Crystal record: Ta2NbCN2 (Imm2)

The starting structure is that of TaN (P-62m), with 1/3 of the Ta replaced by Nb and 1/3 of the N replaced by C in one ordered arrangement.

VASP relaxed the cell in PBE, with PBE PAW potentials (C, N, Nb_sv, Ta_pv), a 520 eV cutoff, Gaussian smearing of 0.1 eV. A copy was also relaxed with the machine-learned potential PET-OMat-S.

Computing times, on virtual CPUs of a shared server
Method | k-points | One run
PBE (VASP) | 8×8×8 | 3.3 min on 8 CPUs
PET-OMat-S | n/a | under 1 s on 1 CPU
One run is the wall time to compute the 12-atom cell from scratch, at fixed geometry with those k-points, plus any analysis of its bands, orbitals and charges, which differs between methods.

The density of states is a broadened average over interpolated bands, and can be 20% or more from the value at the Fermi level itself. The formation energy's elemental references include diamond-cubic C. The k-mesh alone can make changes of about 3% in the density of states, so its trend here is hardly resolved.

data_Ta2NbCN2
_symmetry_space_group_name_H-M 'Imm2'
_symmetry_Int_Tables_number 44
_cell_length_a 5.871
_cell_length_b 9.232
_cell_length_c 5.223
_cell_angle_alpha 90
_cell_angle_beta 90
_cell_angle_gamma 90
loop_
_atom_site_label
_atom_site_fract_x
_atom_site_fract_y
_atom_site_fract_z
C1 0.2508 0 0.1414
N1 0.2505 0.3048 0.0576
Nb1 0 0.1652 0.2502
Ta1 0.2504 0 0.7422
Ta2 0 0.3338 0.7511

Formation energy (eV/atom): PBE gives −0.888, PET-OMat-S gives −0.854
Volume per atom (Å³): PBE gives 11.80, PET-OMat-S gives 11.83
Bulk modulus (GPa): PET-OMat-S gives 284
Density of states within 0.4 eV of E_F (states/eV per atom): PBE gives 0.24

It has no band gap in PBE, and the states at the Fermi level are mainly Ta d and Nb d.

At 0 K, PET-OMat-S finds no imaginary vibration at the zone centre.